Relaxed structures: CoNi4Si10

Biaxial strain was applied to CoNi4Si10 in the (0001) plane. Positive strain is tensile. Indices refer to the conventional cell of the ordered crystal (R-3m). On the cubic axes of the simpler crystal in which Co and Ni aren't told apart, (0001) is of the type {111}. The atoms and the rest of the lattice relaxed, so that the only stress is the imposed one.

CoNi4Si10 (R-3m), relaxed in LDA (VASP):
{"group": "R-3m", "cell": {"a": 3.772, "c": 46.21}, "sites": [["Co", "3a", 0, 0, 0], ["Ni", "6c", 0, 0, 0.2001], ["Ni", "6c", 0, 0, 0.4], ["Si", "6c", 0, 0, 0.0487], ["Si", "6c", 0, 0, 0.1499], ["Si", "6c", 0, 0, 0.2506], ["Si", "6c", 0, 0, 0.349], ["Si", "6c", 0, 0, 0.4497]]}

CoNi4Si10 (R-3m), -2.4% biaxial strain in the (0001) plane, relaxed in LDA (VASP):
{"group": "R-3m", "cell": {"a": 3.682, "c": 47.026}, "sites": [["Co", "3a", 0, 0, 0], ["Ni", "6c", 0, 0, 0.2001], ["Ni", "6c", 0, 0, 0.4], ["Si", "6c", 0, 0, 0.0481], ["Si", "6c", 0, 0, 0.1505], ["Si", "6c", 0, 0, 0.25], ["Si", "6c", 0, 0, 0.3496], ["Si", "6c", 0, 0, 0.449]]}

CoNi4Si10 (R-3m), -1.2% biaxial strain in the (0001) plane, relaxed in LDA (VASP):
{"group": "R-3m", "cell": {"a": 3.727, "c": 46.589}, "sites": [["Co", "3a", 0, 0, 0], ["Ni", "6c", 0, 0, 0.2001], ["Ni", "6c", 0, 0, 0.4], ["Si", "6c", 0, 0, 0.0484], ["Si", "6c", 0, 0, 0.1502], ["Si", "6c", 0, 0, 0.2503], ["Si", "6c", 0, 0, 0.3493], ["Si", "6c", 0, 0, 0.4494]]}

CoNi4Si10 (R-3m), +1.2% biaxial strain in the (0001) plane, relaxed in LDA (VASP):
{"group": "R-3m", "cell": {"a": 3.817, "c": 45.879}, "sites": [["Co", "3a", 0, 0, 0], ["Ni", "6c", 0, 0, 0.2001], ["Ni", "6c", 0, 0, 0.4], ["Si", "6c", 0, 0, 0.049], ["Si", "6c", 0, 0, 0.1496], ["Si", "6c", 0, 0, 0.2508], ["Si", "6c", 0, 0, 0.3487], ["Si", "6c", 0, 0, 0.45]]}

CoNi4Si10 (R-3m), +2.4% biaxial strain in the (0001) plane, relaxed in LDA (VASP):
{"group": "R-3m", "cell": {"a": 3.863, "c": 45.563}, "sites": [["Co", "3a", 0, 0, 0], ["Ni", "6c", 0, 0, 0.2001], ["Ni", "6c", 0, 0, 0.4], ["Si", "6c", 0, 0, 0.0493], ["Si", "6c", 0, 0, 0.1494], ["Si", "6c", 0, 0, 0.2511], ["Si", "6c", 0, 0, 0.3484], ["Si", "6c", 0, 0, 0.4504]]}

CoNi4Si10 (R-3m), +2.4% biaxial strain in the (0001) plane, other dimensions held, relaxed in LDA (VASP):
{"group": "R-3m", "cell": {"a": 3.863, "c": 46.21}, "sites": [["Co", "3a", 0, 0, 0], ["Ni", "6c", 0, 0, 0.2001], ["Ni", "6c", 0, 0, 0.4], ["Si", "6c", 0, 0, 0.0491], ["Si", "6c", 0, 0, 0.1496], ["Si", "6c", 0, 0, 0.2509], ["Si", "6c", 0, 0, 0.3486], ["Si", "6c", 0, 0, 0.4501]]}
